Trigonal SrGeF2I2 from first principles

This crystal was derived from PbGeCl2I2 (R-3m; itself made from PbI2 by substitution) by replacing Cl by F, then replacing Pb by Sr.

rev-vdW-DF2: plane-wave DFT (VASP), gave the structure
r2SCAN+rVV10: meta-GGA DFT (VASP), at the rev-vdW-DF2 geometry

Computing times, on virtual CPUs of a shared server
Method | k-points | One run
rev-vdW-DF2 (VASP) | 7×7×7 | 2.9 min on 1 CPU
r2SCAN+rVV10 (VASP) | 7×7×7 | 6.8 min on 1 CPU
One run is the wall time to compute the 6-atom cell from scratch, at fixed geometry with those k-points, plus any analysis of its bands, orbitals and charges, which differs between methods.

A machine-learned potential finds that this structure, once disturbed, distorts and gains at least 308 meV per atom. Spin-orbit coupling is left out of the properties listed below, though the crystal holds I. The formation energy's elemental references include the I2 molecule.

Band gap (eV): rev-vdW-DF2 gives 2.21, r2SCAN+rVV10 gives 2.60
Formation energy (eV/atom): rev-vdW-DF2 gives −1.802
Volume per atom (Å³): rev-vdW-DF2 gives 26.43
Harmonic-mean hole mass (m_e): rev-vdW-DF2 gives 0.67

In rev-vdW-DF2 the gap is nearly direct; the valence edge is mainly I p; the conduction edge is mainly Ge p and Sr d.

{"space_group": "R-3m (No. 166, hexagonal axes)", "abc_angstrom": [4.092, 4.092, 32.806], "angles": [90, 90, 120], "sites": [["F", "6c", 0, 0, 0.3135], ["Ge", "3a", 0, 0, 0], ["I", "6c", 0, 0, 0.102], ["Sr", "3b", 0, 0, 0.5]]}

Sr has 6 I at 3.18 Å; Ge has 6 F at 2.45 Å.